Relaxed structures: UOs2Si2

In UOs2Si2, one Si atom in 16 was replaced by As, Sb or Bi. All runs used one cell of 40 atoms, in which the atoms and the lattice relaxed.

UOs2Si2 (Fmmm), spin-polarized, relaxed in PBEsol:
{"group": "Fmmm", "cell": {"a": 5.809, "b": 5.822, "c": 9.527}, "sites": [["Os", "8f", 0.25, 0.25, 0.25], ["Si", "8i", 0, 0, 0.3761], ["U", "4a", 0, 0, 0]]}

As substituting for Si in UOs2Si2 (Fmmm), 1 in 16, spin-polarized, relaxed in PBEsol:
{"group": "Fmm2", "cell": {"a": 11.623, "b": 11.647, "c": 19.099}, "sites": [["As", "4a", 0, 0, 0.1922], ["Os", "16e", 0.125, 0.125, 0.6247], ["Os", "16e", 0.1251, 0.125, 0.8745], ["Os", "16e", 0.1253, 0.1254, 0.1239], ["Os", "16e", 0.1259, 0.1258, 0.3755], ["Si", "4a", 0, 0, 0.3169], ["Si", "4a", 0, 0, 0.6877], ["Si", "4a", 0, 0, 0.8117], ["Si", "8b", 0.25, 0.25, 0.1876], ["Si", "8b", 0.25, 0.25, 0.3112], ["Si", "8c", 0, 0.2496, 0.9379], ["Si", "8c", 0, 0.2496, 0.5614], ["Si", "8d", 0.2496, 0, 0.938], ["Si", "8d", 0.2497, 0, 0.5616], ["U", "4a", 0, 0, 0.4998], ["U", "4a", 0, 0, 0.9983], ["U", "8b", 0.25, 0.25, 0.0007], ["U", "8c", 0, 0.2477, 0.7507], ["U", "8d", 0.2476, 0, 0.7504]]}

As substituting for Si in UOs2Si2 (Fmmm), 1 in 16, spin-polarized, relaxed in r2SCAN:
{"group": "Fmm2", "cell": {"a": 11.799, "b": 11.84, "c": 19.158}, "sites": [["As", "4a", 0, 0, 0.1902], ["Os", "16e", 0.1251, 0.1251, 0.8745], ["Os", "16e", 0.1251, 0.1251, 0.6248], ["Os", "16e", 0.1254, 0.1255, 0.1242], ["Os", "16e", 0.1257, 0.1256, 0.3753], ["Si", "4a", 0, 0, 0.3187], ["Si", "4a", 0, 0, 0.6855], ["Si", "4a", 0, 0, 0.8137], ["Si", "8b", 0.25, 0.25, 0.1857], ["Si", "8b", 0.25, 0.25, 0.3133], ["Si", "8c", 0, 0.2496, 0.9359], ["Si", "8c", 0, 0.2496, 0.5635], ["Si", "8d", 0.2495, 0, 0.9359], ["Si", "8d", 0.2497, 0, 0.5635], ["U", "4a", 0, 0, 0.4997], ["U", "4a", 0, 0, 0.9988], ["U", "8b", 0.25, 0.25, 0.0004], ["U", "8c", 0, 0.248, 0.7505], ["U", "8d", 0.2477, 0, 0.7504]]}

Sb substituting for Si in UOs2Si2 (Fmmm), 1 in 16, spin-polarized, relaxed in PBEsol:
{"group": "Fmm2", "cell": {"a": 11.656, "b": 11.679, "c": 19.223}, "sites": [["Os", "16e", 0.1245, 0.1246, 0.6259], ["Os", "16e", 0.1253, 0.1252, 0.8743], ["Os", "16e", 0.127, 0.127, 0.3771], ["Os", "16e", 0.1282, 0.1284, 0.1182], ["Sb", "4a", 0, 0, 0.195], ["Si", "4a", 0, 0, 0.3238], ["Si", "4a", 0, 0, 0.6885], ["Si", "4a", 0, 0, 0.8128], ["Si", "8b", 0.25, 0.25, 0.1871], ["Si", "8b", 0.25, 0.25, 0.3108], ["Si", "8c", 0, 0.2458, 0.5605], ["Si", "8c", 0, 0.2487, 0.9377], ["Si", "8d", 0.2458, 0, 0.5607], ["Si", "8d", 0.2488, 0, 0.9379], ["U", "4a", 0, 0, 0.0005], ["U", "4a", 0, 0, 0.4988], ["U", "8b", 0.25, 0.25, 0.0012], ["U", "8c", 0, 0.2435, 0.7518], ["U", "8d", 0.2434, 0, 0.7515]]}

Sb substituting for Si in UOs2Si2 (Fmmm), 1 in 16, spin-polarized, relaxed in r2SCAN:
{"group": "Fmm2", "cell": {"a": 11.838, "b": 11.881, "c": 19.266}, "sites": [["Os", "16e", 0.1247, 0.1248, 0.625], ["Os", "16e", 0.1252, 0.1252, 0.8749], ["Os", "16e", 0.1265, 0.1265, 0.3763], ["Os", "16e", 0.1283, 0.1284, 0.1202], ["Sb", "4a", 0, 0, 0.1936], ["Si", "4a", 0, 0, 0.3252], ["Si", "4a", 0, 0, 0.6854], ["Si", "4a", 0, 0, 0.8149], ["Si", "8b", 0.25, 0.25, 0.1852], ["Si", "8b", 0.25, 0.25, 0.3134], ["Si", "8c", 0, 0.2478, 0.5628], ["Si", "8c", 0, 0.2496, 0.9358], ["Si", "8d", 0.2479, 0, 0.5629], ["Si", "8d", 0.2496, 0, 0.9358], ["U", "4a", 0, 0, 0.5004], ["U", "4a", 0, 0, 0.9993], ["U", "8b", 0.25, 0.25, 0.0001], ["U", "8c", 0, 0.2443, 0.7509], ["U", "8d", 0.2441, 0, 0.7509]]}

Bi substituting for Si in UOs2Si2 (Fmmm), 1 in 16, spin-polarized, relaxed in PBEsol:
{"group": "Fmm2", "cell": {"a": 11.67, "b": 11.693, "c": 19.287}, "sites": [["Bi", "4a", 0, 0, 0.1979], ["Os", "16e", 0.1243, 0.1244, 0.6262], ["Os", "16e", 0.1255, 0.1253, 0.8739], ["Os", "16e", 0.1278, 0.1278, 0.3777], ["Os", "16e", 0.1292, 0.1294, 0.1159], ["Si", "4a", 0, 0, 0.3288], ["Si", "4a", 0, 0, 0.6887], ["Si", "4a", 0, 0, 0.8131], ["Si", "8b", 0.25, 0.25, 0.1867], ["Si", "8b", 0.25, 0.25, 0.3103], ["Si", "8c", 0, 0.2443, 0.56], ["Si", "8c", 0, 0.2482, 0.9376], ["Si", "8d", 0.2445, 0, 0.5602], ["Si", "8d", 0.2483, 0, 0.9378], ["U", "4a", 0, 0, 0.0006], ["U", "4a", 0, 0, 0.4986], ["U", "8b", 0.25, 0.25, 0.0019], ["U", "8c", 0, 0.241, 0.7523], ["U", "8d", 0.2409, 0, 0.7518]]}

Bi substituting for Si in UOs2Si2 (Fmmm), 1 in 16, spin-polarized, relaxed in r2SCAN:
{"group": "Fmm2", "cell": {"a": 11.856, "b": 11.9, "c": 19.32}, "sites": [["Bi", "4a", 0, 0, 0.1967], ["Os", "16e", 0.1246, 0.1246, 0.625], ["Os", "16e", 0.1253, 0.1253, 0.8747], ["Os", "16e", 0.1273, 0.1273, 0.3768], ["Os", "16e", 0.1293, 0.1295, 0.1184], ["Si", "4a", 0, 0, 0.33], ["Si", "4a", 0, 0, 0.6853], ["Si", "4a", 0, 0, 0.8152], ["Si", "8b", 0.25, 0.25, 0.1847], ["Si", "8b", 0.25, 0.25, 0.313], ["Si", "8c", 0, 0.2471, 0.5623], ["Si", "8c", 0, 0.2493, 0.9357], ["Si", "8d", 0.2473, 0, 0.5625], ["Si", "8d", 0.2493, 0, 0.9357], ["U", "4a", 0, 0, 0.5008], ["U", "4a", 0, 0, 0.999], ["U", "8b", 0.25, 0.25, 0.0005], ["U", "8c", 0, 0.2421, 0.7512], ["U", "8d", 0.2418, 0, 0.751]]}
